TaMoSe3Te (Cm)

The starting structure is that of MoSe2 (R3m), with 1/2 of the Mo replaced by Ta and 1/4 of the Se replaced by Te in one ordered arrangement.

r2SCAN+D3(BJ): meta-GGA DFT (our DFT code), gave the structure
rVV10: plane-wave DFT (our DFT code), relaxed for itself

Computing times, on virtual CPUs of a shared AMD EPYC server
Method | k-points | One run
r2SCAN+D3(BJ) (our DFT code) | 9×9×3 | 3.1 min on 2 CPUs
r2SCAN+D3(BJ) (VASP) | 9×9×3 | not given
rVV10 (our DFT code) | 9×9×3 | 1.8 min on 2 CPUs
r2SCAN+rVV10 (our DFT code) | 9×9×3 | 1.7 min on 2 CPUs
MS-B86bl (VASP) | 9×9×3 | not given
HSE06+D3(BJ) (our DFT code) | 9×9×3 | 1.9 min on 16 CPUs
One run is the wall time to compute the 12-atom cell from scratch, at fixed geometry with those k-points, plus any analysis of its bands, orbitals and charges, which differs between methods.

The density of states is a broadened average over interpolated bands, and can be 20% or more from the value at the Fermi level itself.

Property | r2SCAN+D3(BJ) | rVV10
Formation energy (eV/atom) | −0.724 | −0.555
Volume per atom (Å³) | 22.69 | 23.56
Density of states within 0.4 eV of E_F (states/eV per atom) | 0.32 | 0.40

It has no band gap in r2SCAN+D3(BJ).

Monoclinic, Cm (No. 8), with a = 13.421 Å, b = 3.437 Å, c = 11.851 Å, β = 94.9°
Se 2a (0.6257, 0, 0.0916), 2a (0.3738, 0, 0.0710), 2a (0.1222, 0, 0.3407), 2a (0.8803, 0, 0.3193), 2a (0.3787, 0, 0.5730), 2a (0.1158, 0, 0.8479)
Mo 2a (0.0008, 0, 0.6664), 2a (0.4975, 0, 0.9188)
Te 2a (0.6442, 0, 0.6023), 2a (0.8608, 0, 0.8199)
Ta 2a (0.0006, 0, 0.1576), 2a (0.5015, 0, 0.4250)